Computed properties of Au3CuSn2 (Immm)

This crystal was built from Ag3CuSn2 (Immm; itself made from CuAuSn by substitution) by replacing Ag by Au.

How was it computed?
r2SCAN: meta-GGA DFT (VASP), gave the structure
PBEsol: plane-wave DFT (VASP), relaxed for itself
PET-OMAD-S: machine-learned potential, relaxed for itself

Computing times, on virtual CPUs of a shared server
Method | k-points | One run
r2SCAN (VASP) | 9×9×9 | not given
r2SCAN (GPAW) | 9×9×9 | 7.5 min on 8 CPUs
PBEsol (VASP) | 9×9×9 | not given
rSCAN (VASP) | 9×9×9 | not given
PET-OMAD-S | n/a | under 1 s on 1 CPU
One run is the wall time to compute the 6-atom cell from scratch, at fixed geometry with those k-points, plus any analysis of its bands, orbitals and charges, which differs between methods.

The density of states is a broadened average over interpolated bands, and can be 20% or more from the value at the Fermi level itself.

Where are the atoms?
The crystal is orthorhombic (Immm). Its primitive cell in POSCAR format:
Au3CuSn2
1.0
-4.2886 0 0
0 4.0249 0
2.1443 -2.0125 -6.7123
Cu Au Sn
1 3 2
Direct
0 0.5 0
0.5 0 0
0.138 0.138 0.276
0.862 0.862 0.724
0.3417 0.3417 0.6834
0.6583 0.6583 0.3166

What does the calculation predict?
Formation energy (eV/atom): r2SCAN gives −0.059, PBEsol gives −0.123, PET-OMAD-S gives −0.123
Volume per atom (Å³): r2SCAN gives 19.31, PBEsol gives 18.83, PET-OMAD-S gives 18.77
Bulk modulus (GPa): PET-OMAD-S gives 102
Density of states at E_F (states/eV per atom): r2SCAN gives 0.31, PBEsol gives 0.34

It has no band gap in r2SCAN.

What is known of its stability?
At 0 K, PET-OMAD-S finds no imaginary vibration in a supercell of 24 atoms.